Relaxed structures: RuCu4Al10

The amount of Cd in RuCu4Al10 was varied, by putting it in place of one Al atom (site 5 of 5) in cells of 45 and 15 atoms. In each cell the atoms and the lattice relaxed.

Cd substituting for Al (site 5 of 5) in RuCu4Al10 (R-3m), 3.33% Cd, relaxed in PBEsol (VASP):
45
Lattice="7.0393 -0.0054 -0.0196 3.5243 -6.1043 -0.0042 -1.2395 2.0502 -16.8056" pbc="T T T"
Ru -1.237 2.046 -16.803
Al 4.637 -4.058 -15.961
Al 1.112 -2.017 -15.964
Al 4.631 0.008 -15.964
Al 2.296 -4.058 -14.288
Al 5.814 -2.027 -14.305
Al 2.292 0.009 -14.297
Cu 4.641 -4.063 -13.402
Cu 1.127 -2.03 -13.399
Cu 4.646 0.01 -13.406
Al 6.988 -4.065 -12.616
Al 3.479 -2.021 -12.608
Al -0.041 -0.001 -12.6
Al 4.621 -4.064 -10.921
Al 1.15 -2.055 -10.914
Al 4.67 0.034 -10.925
Cu 6.919 -4.065 -10.127
Cu 3.526 -1.954 -10.12
Cu 0.005 -0.068 -10.111
Cd 2.315 -4.063 -9.203
Al 5.833 -2.031 -9.233
Al 2.312 0.006 -9.225
Al 7.002 -4.064 -7.587
Al 3.496 -2.019 -7.579
Al -0.025 -0.001 -7.571
Cu 5.841 -2.03 -6.737
Cu 2.319 0.006 -6.729
Cu 2.323 -4.062 -6.622
Al 4.68 -4.065 -5.919
Al 1.147 -2.021 -5.91
Al 4.666 -0.003 -5.923
Al 2.331 -4.061 -4.177
Al 5.849 -2.031 -4.231
Al 2.328 0.006 -4.223
Cu 4.686 -4.065 -3.429
Cu 1.157 -2.024 -3.419
Cu 4.676 -0.001 -3.433
Al 7.031 -4.069 -2.54
Al 3.511 -2.031 -2.532
Al -0.01 0.003 -2.52
Al 4.686 -4.07 -0.868
Al 1.174 -2.038 -0.86
Al 4.692 0.003 -0.872
Ru 7.036 -4.074 -0.021
Ru 3.525 -2.031 -0.013

Cd substituting for Al (site 5 of 5) in RuCu4Al10 (R-3m), 10% Cd, relaxed in PBEsol (VASP):
15
Lattice="3.5322 -2.0394 -0.0117 3.5322 2.0394 -0.0117 -2.2985 0 16.9721" pbc="T T T"
Al 2.358 0 0.834
Al 0.008 0 2.508
Cu 2.366 0 3.383
Al 4.724 0 4.161
Al 2.374 0 5.851
Cu 4.732 0 6.629
Cd 0.026 0 7.723
Al 4.741 0 9.375
Cu 0.034 0 10.318
Al 2.392 0 11.052
Al 0.042 0 12.773
Cu 2.4 0 13.539
Al 4.758 0 14.414
Al 2.408 0 16.095
Ru 4.766 0 16.934
